Relaxed structures: Ge5Si

Films of Ge5Si were cut with (001), (100) or (110) faces. Hydrogen caps every broken bond. Indices refer to the conventional cell of the ordered crystal (C2/m). On the cubic axes of the simpler crystal in which Si and Ge aren't told apart, (001) is of the type {311}, (100) is of the type {110} and (110) is of the type {210}. The in-plane lattice was held at the bulk's, and all atoms relaxed.

The (001) surface of Ge5Si (C2/m), 10.2 Å film, hydrogen-capped, relaxed in HSE06:
18
Lattice="3.994 0 0 -1.997 6.6103 0 0 0 23.7484" pbc="T T F"
H 1.997 0.166 6.59
H 1.194 3.243 6.577
H 2.8 3.243 6.577
Ge 0 3.616 7.439
Ge 0 6.004 7.926
Si 1.997 6.599 9.135
Ge 0 2.357 9.528
Ge 1.997 2.988 10.803
Ge 1.997 5.412 11.222
Ge 0 5.991 12.526
Ge 1.997 1.804 12.946
Ge 0 2.435 14.22
Si 0 4.804 14.613
Ge 1.997 5.398 15.823
Ge 0 1.177 16.309
H 1.194 1.55 17.172
H 2.8 1.55 17.172
H 1.997 4.626 17.159

The (001) surface of Ge5Si (C2/m), 10.2 Å film, hydrogen-capped, relaxed in PBEsol:
18
Lattice="3.9885 0 0 -1.9943 6.6017 0 0 0 23.7484" pbc="T T F"
H 1.994 0.177 6.599
H 1.218 3.246 6.596
H 2.77 3.246 6.596
Ge 0 3.616 7.454
Ge 0 6 7.943
Si 1.994 6.593 9.145
Ge 0 2.357 9.536
Ge 1.994 2.987 10.806
Ge 1.994 5.406 11.225
Ge 0 5.982 12.524
Ge 1.994 1.8 12.942
Ge 0 2.429 14.212
Si 0 4.795 14.603
Ge 1.994 5.388 15.806
Ge 0 1.171 16.294
H 1.994 4.609 17.149
H 1.218 1.541 17.153
H 2.77 1.541 17.153

The (001) surface of Ge5Si (C2/m), 10.2 Å film, hydrogen-capped, relaxed in r2SCAN:
18
Lattice="3.986 0 0 -1.993 6.6024 0 0 0 23.7484" pbc="T T F"
H 1.993 0.162 6.598
H 1.193 3.24 6.594
H 2.793 3.24 6.594
Ge 0 3.613 7.453
Ge 0 5.997 7.934
Si 1.993 6.593 9.14
Ge 0 2.355 9.534
Ge 1.993 2.986 10.806
Ge 1.993 5.406 11.223
Ge 0 5.983 12.525
Ge 1.993 1.801 12.943
Ge 0 2.431 14.214
Si 0 4.796 14.608
Ge 1.993 5.392 15.815
Ge 0 1.174 16.296
H 1.193 1.546 17.154
H 2.793 1.546 17.154
H 1.993 4.625 17.15

The (100) surface of Ge5Si (C2/m), 11.9 Å film, hydrogen-capped, relaxed in HSE06:
32
Lattice="11.2739 0 0 0 3.994 0 0 0 25.5644" pbc="T T F"
H 2.654 0 6.53
H 8.275 0 6.64
H 0.079 1.997 6.581
H 5.852 1.997 6.584
Ge 3.54 0 7.792
Ge 4.926 1.997 7.817
Ge 10.475 1.997 7.849
Si 9.138 0 7.86
Ge 2.113 0 9.775
Ge 7.742 0 9.805
Ge 0.693 1.997 9.791
Ge 6.313 1.997 9.831
Ge 3.535 0 11.784
Ge 9.168 0 11.798
Si 4.906 1.997 11.783
Ge 10.592 1.997 11.821
Ge 6.296 1.997 13.743
Ge 2.079 0 13.781
Ge 7.72 0 13.767
Si 0.708 1.997 13.781
Ge 10.575 1.997 15.733
Ge 3.502 0 15.789
Ge 9.147 0 15.759
Ge 4.921 1.997 15.773
Si 7.75 0 17.704
Ge 0.688 1.997 17.747
Ge 6.414 1.997 17.715
Ge 2.074 0 17.772
H 8.613 0 18.924
H 2.96 0 19.034
H 5.535 1.997 18.984
H 11.036 1.997 18.98

The (100) surface of Ge5Si (C2/m), 11.9 Å film, hydrogen-capped, relaxed in PBEsol:
32
Lattice="11.2388 0 0 0 3.9885 0 0 0 25.5644" pbc="T T F"
H 2.639 0 6.535
H 8.233 0 6.642
H 0.089 1.994 6.588
H 5.85 1.994 6.593
Ge 3.532 0 7.805
Ge 4.914 1.994 7.831
Si 9.107 0 7.871
Ge 10.44 1.994 7.861
Ge 2.106 0 9.781
Ge 7.717 0 9.814
Ge 0.691 1.994 9.797
Ge 6.294 1.994 9.841
Ge 3.524 0 11.786
Ge 9.141 0 11.8
Si 4.888 1.994 11.786
Ge 10.56 1.994 11.824
Ge 6.276 1.994 13.741
Ge 2.073 0 13.779
Ge 7.694 0 13.764
Si 0.709 1.994 13.778
Ge 10.542 1.994 15.723
Ge 3.491 0 15.783
Ge 9.118 0 15.751
Ge 4.906 1.994 15.767
Si 7.729 0 17.694
Ge 0.683 1.994 17.734
Ge 6.396 1.994 17.704
Ge 2.065 0 17.76
H 8.602 0 18.923
H 2.958 0 19.029
H 5.508 1.994 18.977
H 10.985 1.994 18.971

The (100) surface of Ge5Si (C2/m), 11.9 Å film, hydrogen-capped, relaxed in r2SCAN:
32
Lattice="11.2475 0 0 0 3.986 0 0 0 25.5644" pbc="T T F"
H 2.649 0 6.544
H 8.254 0 6.647
H 0.084 1.993 6.595
H 5.838 1.993 6.597
Ge 3.532 0 7.804
Ge 4.915 1.993 7.829
Si 9.117 0 7.867
Ge 10.452 1.993 7.858
Ge 2.107 0 9.781
Ge 7.724 0 9.809
Ge 0.691 1.993 9.796
Ge 6.299 1.993 9.836
Ge 3.527 0 11.785
Ge 9.146 0 11.799
Si 4.895 1.993 11.785
Ge 10.567 1.993 11.822
Ge 6.282 1.993 13.742
Ge 2.075 0 13.779
Ge 7.703 0 13.766
Si 0.706 1.993 13.779
Ge 10.549 1.993 15.728
Ge 3.495 0 15.784
Ge 9.124 0 15.756
Ge 4.91 1.993 15.768
Si 7.732 0 17.698
Ge 0.686 1.993 17.736
Ge 6.397 1.993 17.707
Ge 2.069 0 17.76
H 8.595 0 18.917
H 2.952 0 19.02
H 5.517 1.993 18.969
H 11.011 1.993 18.967

The (110) surface of Ge5Si (C2/m), 7.6 Å film, hydrogen-capped, relaxed in HSE06:
40
Lattice="6.9053 0.0101 0 -2.3029 10.2816 0 0 0 22.361" pbc="T T F"
H 2.592 2.906 6.736
H 1.636 5.187 6.828
H 4.867 8.051 6.781
H 6.206 0.041 6.905
H 2.995 0.371 7.154
H 5.339 5.478 7.183
Ge 2.379 4.127 7.647
Ge 4.668 9.263 7.705
H 1.168 7.057 7.837
H 5.695 1.951 7.901
Ge 4.583 4.867 8.378
Ge -0.022 10.018 8.362
Ge 1.188 8.023 9.035
Si 5.733 2.89 9.059
Ge 1.113 3.351 9.583
Si 3.457 8.494 9.618
Ge 2.277 1.302 10.231
Ge 4.571 6.459 10.231
Ge 4.591 1.826 10.883
Ge -0.013 6.946 10.875
Ge 1.149 4.882 11.486
Ge 3.45 10.012 11.478
Ge 1.162 0.245 12.13
Ge 3.47 5.379 12.13
Si 4.585 3.345 12.743
Ge 0.023 8.477 12.778
Ge -0.052 3.805 13.326
Si 2.309 8.948 13.302
Ge 1.158 1.81 13.999
Ge 3.459 6.972 13.983
H -0.032 4.771 14.524
H 2.347 9.887 14.46
Ge 3.374 2.575 14.656
Ge -1.243 7.701 14.714
H 0.444 1.176 15.207
H 2.702 6.36 15.178
H 4.138 1.516 15.456
H -0.5 6.641 15.533
H 3.174 3.788 15.58
H -1.456 8.922 15.625

The (110) surface of Ge5Si (C2/m), 7.6 Å film, hydrogen-capped, relaxed in PBEsol:
40
Lattice="6.8964 -0.0013 0 -2.3169 10.2648 0 0 0 22.361" pbc="T T F"
H 2.567 2.907 6.739
H 4.836 8.032 6.786
H 6.197 0.064 6.94
H 1.622 5.216 6.871
H 3 0.384 7.158
H 5.332 5.478 7.188
Ge 2.371 4.128 7.668
Ge 4.649 9.247 7.725
H 1.154 7.021 7.83
H 5.68 1.919 7.89
Ge 4.575 4.852 8.389
Ge -0.031 10 8.372
Ge 1.176 8.001 9.033
Si 5.722 2.872 9.058
Ge 1.106 3.341 9.591
Si 3.438 8.471 9.625
Ge 2.274 1.297 10.235
Ge 4.556 6.442 10.236
Ge 4.585 1.815 10.882
Ge -0.021 6.932 10.872
Ge 1.136 4.87 11.489
Ge 3.426 9.986 11.479
Ge 1.158 0.241 12.126
Ge 3.455 5.359 12.125
Si 4.573 3.331 12.736
Ge 0.009 8.461 12.77
Ge -0.061 3.801 13.328
Si 2.29 8.929 13.303
Ge 1.146 1.802 13.989
Ge 3.437 6.949 13.972
H -0.038 4.782 14.531
H 2.331 9.882 14.471
Ge 3.362 2.554 14.636
Ge -1.255 7.674 14.693
H 0.432 1.153 15.203
H 2.68 6.323 15.173
H 4.131 1.472 15.421
H -0.507 6.586 15.49
H 3.175 3.769 15.575
H -1.452 8.896 15.622

The (110) surface of Ge5Si (C2/m), 7.6 Å film, hydrogen-capped, relaxed in r2SCAN:
40
Lattice="6.8967 0.0018 0 -2.3124 10.269 0 0 0 22.361" pbc="T T F"
H 2.591 2.9 6.756
H 1.636 5.17 6.835
H 4.86 8.033 6.798
H 6.209 0.026 6.906
H 3 0.363 7.169
H 5.332 5.464 7.197
Ge 2.376 4.12 7.66
Ge 4.656 9.245 7.716
H 1.143 7.052 7.841
H 5.674 1.945 7.901
Ge 4.575 4.856 8.389
Ge -0.03 10.006 8.373
Ge 1.174 8.011 9.04
Si 5.721 2.879 9.061
Ge 1.107 3.344 9.586
Si 3.441 8.477 9.62
Ge 2.274 1.3 10.235
Ge 4.559 6.447 10.235
Ge 4.585 1.818 10.885
Ge -0.02 6.935 10.877
Ge 1.141 4.874 11.484
Ge 3.432 9.993 11.476
Ge 1.159 0.24 12.126
Ge 3.459 5.363 12.126
Si 4.576 3.334 12.741
Ge 0.013 8.465 12.775
Ge -0.054 3.798 13.321
Si 2.296 8.932 13.3
Ge 1.15 1.803 13.988
Ge 3.442 6.955 13.972
H -0.022 4.757 14.52
H 2.343 9.866 14.46
Ge 3.361 2.565 14.645
Ge -1.256 7.689 14.701
H 0.433 1.177 15.192
H 2.686 6.347 15.164
H 4.12 1.516 15.455
H -0.516 6.638 15.526
H 3.157 3.777 15.563
H -1.47 8.909 15.605
